Hexagonal AuCuV2Se4 from first principles

AuCuV2Se4 was built from AuCuV2S4 (P-6m2; itself made from CuAlO2 by substitution) by replacing S by Se.

Method
Structure relaxed by PBE in the program Quantum ESPRESSO. Relaxed separately: the machine-learned potential PET-OMat-S.

Computing times, on virtual CPUs of a shared server
Method | k-points | One run
PBE (Quantum ESPRESSO) | 14×14×3 | 3 min on 8 CPUs
PET-OMat-S | n/a | under 1 s on 1 CPU
One run is the wall time to compute the 8-atom cell from scratch, at fixed geometry with those k-points, plus any analysis of its bands, orbitals and charges, which differs between methods.

A machine-learned potential finds that this structure, once disturbed, distorts and gains at least 61 meV per atom. The density of states is a broadened average over interpolated bands, and can be 20% or more from the value at the Fermi level itself.

Structure
data_AuCuV2Se4
_symmetry_space_group_name_H-M 'P-6m2'
_symmetry_Int_Tables_number 187
_cell_length_a 3.354
_cell_length_b 3.354
_cell_length_c 15.852
_cell_angle_alpha 90
_cell_angle_beta 90
_cell_angle_gamma 120
loop_
_atom_site_label
_atom_site_fract_x
_atom_site_fract_y
_atom_site_fract_z
Se1 0.3333 0.6667 0.1582
Se2 0.6667 0.3333 0.3542
V1 0 0 0.2556
Cu1 0.6667 0.3333 0.5
Au1 0.3333 0.6667 0

Properties
Formation energy (eV/atom): PBE gives −0.373, PET-OMat-S gives −0.381
Volume per atom (Å³): PBE gives 19.31, PET-OMat-S gives 19.41
Bulk modulus (GPa): PET-OMat-S gives 67
Density of states at E_F (states/eV per atom): PBE gives 0.51

It has no band gap in PBE, and the states at the Fermi level are mainly V d.

Stability
At 0 K, PET-OMat-S finds it unstable, with imaginary vibration in a supercell of 32 atoms (down to 134i cm⁻¹).